Crystal record: Ta4NbPt (Amm2)

This crystal was modelled from Nb5Pt (Cmmm) by replacing 80% of the Nb by Ta in an ordered pattern.

How was it computed?
r2SCAN: meta-GGA DFT (VASP), gave the structure
PBEsol: plane-wave DFT (GPAW), relaxed for itself
MACE-MPA-0: machine-learned potential, relaxed for itself

Computing times, on virtual CPUs of a shared Intel Xeon server
Method | k-points | One run
r2SCAN (VASP) | 9×9×12 | not given
PBEsol (GPAW) | 9×9×12 | 3.1 min on 8 CPUs
MACE-MPA-0 | n/a | under 1 s on 1 CPU
One run is the wall time to compute the 6-atom cell from scratch, at fixed geometry with those k-points, plus any analysis of its bands, orbitals and charges, which differs between methods.

The density of states is a broadened average over interpolated bands, and can be 20% or more from the value at the Fermi level itself.

What does the calculation predict?
Method | Formation energy (eV/atom) | Volume per atom (Å³) | Bulk modulus (GPa) | Density of states within 0.4 eV of E_F (states/eV per atom)
r2SCAN | −0.266 | 17.41 | n/a | 0.77
PBEsol | −0.244 | 17.06 | n/a | 0.80
MACE-MPA-0 | −0.255 | 17.77 | 224 | n/a

It has no band gap in r2SCAN.

What is known of its stability?
At 0 K, MACE-MPA-0 finds it unstable, with imaginary vibration in a supercell of 24 atoms (down to 51i cm⁻¹).

Where are the atoms?
The crystal is orthorhombic (Amm2). Its primitive cell in extended XYZ format, in Å:
6
Lattice="2.3076 -6.7666 0 2.3076 6.7666 0 0 0 3.3441" pbc="T T T"
Ta 2.308 -6.756 0
Ta 2.308 -2.267 0
Ta 2.308 2.264 0
Ta 2.308 4.551 1.672
Nb 2.308 -4.552 1.672
Pt 2.308 -0.007 1.672